Relaxed structures: LiYI4

Sheets with different numbers of (100) layers were taken from layered LiYI4, stacked as in the bulk. Indices refer to the conventional cell of the ordered crystal (P2/m). On the hexagonal axes of the simpler crystal in which Li and Y aren't told apart, (100) is of the type {0001}. Each sheet stands free in vacuum, and its atoms and in-plane lattice relaxed.

LiYI4 (P2/m), relaxed in LDA (GPAW):
{"group": "P2/m", "cell": {"a": 7.142, "b": 4.206, "c": 7.184, "beta": 108.75}, "sites": [["I", "2m", 0.2623, 0, 0.7496], ["I", "2n", 0.2427, 0.5, 0.2394], ["Li", "1a", 0, 0, 0], ["Y", "1f", 0, 0.5, 0.5]]}

A sheet of LiYI4 (P2/m), 1 layer, relaxed in HSE06+D3 (VASP):
6
Lattice="7.4435 0 0 0 4.3263 0 0 0 16.5995" pbc="T T F"
I 4.919 0 6.505
I 1.239 2.163 6.662
Li 0 0 8.3
Y 3.722 2.163 8.3
I 6.205 2.163 9.938
I 2.525 0 10.094

A sheet of LiYI4 (P2/m), 1 layer, relaxed in rev-vdW-DF2 (Quantum ESPRESSO):
6
Lattice="7.3987 0 0 0 4.3062 0 0 0 16.5995" pbc="T T F"
I 4.906 0 6.498
I 1.224 2.153 6.643
Li 0 0 8.3
Y 3.699 2.153 8.3
I 6.175 2.153 9.957
I 2.492 0 10.101

A sheet of LiYI4 (P2/m), 1 layer, relaxed in r2SCAN+D3(BJ) (VASP):
6
Lattice="7.3992 0 0 0 4.3156 0 0 0 16.5995" pbc="T T F"
I 4.91 0 6.501
I 1.222 2.158 6.645
Li 0 0 8.3
Y 3.7 2.158 8.3
I 6.178 2.158 9.954
I 2.489 0 10.098

A sheet of LiYI4 (P2/m), 1 layer, relaxed in LDA (GPAW):
6
Lattice="7.175 0 0 0 4.199 0 0 0 16.5995" pbc="T T F"
I 4.786 0 6.528
I 1.161 2.1 6.659
Li 0 0 8.3
Y 3.587 2.1 8.3
I 6.014 2.1 9.94
I 2.389 0 10.072

A sheet of LiYI4 (P2/m), 2 layers, relaxed in HSE06+D3 (VASP):
12
Lattice="7.4372 0 0 0 4.3247 0 0 0 23.5381" pbc="T T F"
I 4.921 0 6.379
I 1.243 2.162 6.53
Li 0.002 0 8.166
Y 3.721 2.162 8.172
I 6.21 2.162 9.802
I 2.531 0 9.964
I 7.287 0 13.574
I 3.608 2.162 13.736
Li 2.379 0 15.372
Y 6.097 2.162 15.366
I 1.138 2.162 17.008
I 4.897 0 17.159

A sheet of LiYI4 (P2/m), 2 layers, relaxed in rev-vdW-DF2 (Quantum ESPRESSO):
12
Lattice="7.3929 0 0 0 4.3063 0 0 0 23.5381" pbc="T T F"
I 4.906 0 6.478
I 1.224 2.153 6.616
Li 0.009 0 8.274
Y 3.695 2.153 8.277
I 6.175 2.153 9.933
I 2.495 0 10.079
I 7.265 0 13.459
I 3.585 2.153 13.605
Li 2.357 0 15.265
Y 6.064 2.153 15.261
I 1.143 2.153 16.922
I 4.854 0 17.06

A sheet of LiYI4 (P2/m), 2 layers, relaxed in r2SCAN+D3(BJ) (VASP):
12
Lattice="7.3887 0 0 0 4.3168 0 0 0 23.5381" pbc="T T F"
I 4.912 0 6.472
I 1.223 2.158 6.607
Li 0.014 0 8.259
Y 3.697 2.158 8.267
I 6.178 2.158 9.915
I 2.489 0 10.059
I 7.265 0 13.479
I 3.576 2.158 13.623
Li 2.351 0 15.279
Y 6.057 2.158 15.271
I 1.142 2.158 16.931
I 4.842 0 17.066

A sheet of LiYI4 (P2/m), 2 layers, relaxed in LDA (GPAW):
12
Lattice="7.178 0 0 0 4.2024 0 0 0 23.5381" pbc="T T F"
I 4.801 0 6.614
I 1.172 2.101 6.742
Li 0.02 0 8.382
Y 3.597 2.101 8.383
I 6.027 2.101 10.026
I 2.411 0 10.161
I 7.065 0 13.377
I 3.448 2.101 13.512
Li 2.278 0 15.156
Y 5.878 2.101 15.155
I 1.126 2.101 16.796
I 4.675 0 16.924
